Relaxed structures: HfNbN2

A uniaxial stress strained HfNbN2 along [100]. Positive strain is tensile. Indices refer to the conventional cell of the ordered crystal (C2/m). On the hexagonal axes of the simpler crystal in which Nb and Hf aren't told apart, [100] is of the type <10-12>. The atoms and the rest of the lattice relaxed, so that the only stress is the imposed one.

HfNbN2 (C2/m), -1.2% uniaxial strain along [100], relaxed in PBE:
{"group": "C2/m", "cell": {"a": 12.093, "b": 3.073, "c": 5.32, "beta": 115.19}, "sites": [["Hf", "4i", 0.1252, 0.5, 0.2905], ["N", "2a", 0, 0, 0], ["N", "2d", 0, 0.5, 0.5], ["N", "4i", 0.2492, 0.5, 0.7565], ["Nb", "4i", 0.1252, 0, 0.7906]]}

HfNbN2 (C2/m), +1.2% uniaxial strain along [100], relaxed in PBE:
{"group": "C2/m", "cell": {"a": 12.252, "b": 3.059, "c": 5.323, "beta": 114.94}, "sites": [["Hf", "4i", 0.1248, 0.5, 0.959], ["N", "2a", 0, 0, 0], ["N", "2d", 0, 0.5, 0.5], ["N", "4i", 0.2491, 0.5, 0.7425], ["Nb", "4i", 0.1255, 0, 0.4604]]}

HfNbN2 (C2/m), +2.4% uniaxial strain along [100], relaxed in PBE:
{"group": "C2/m", "cell": {"a": 12.254, "b": 3.052, "c": 5.328, "beta": 114.09}, "sites": [["Hf", "4i", 0.1246, 0.5, 0.9588], ["N", "2a", 0, 0, 0], ["N", "2d", 0, 0.5, 0.5], ["N", "4i", 0.249, 0.5, 0.7427], ["Nb", "4i", 0.1257, 0, 0.4609]]}

HfNbN2 (C2/m), +2.4% uniaxial strain along [100], other dimensions held, relaxed in PBE:
{"group": "C2/m", "cell": {"a": 12.365, "b": 3.066, "c": 5.345, "beta": 114.6}, "sites": [["Hf", "4i", 0.1246, 0.5, 0.9589], ["N", "2a", 0, 0, 0], ["N", "2d", 0, 0.5, 0.5], ["N", "4i", 0.249, 0.5, 0.7427], ["Nb", "4i", 0.1257, 0, 0.461]]}
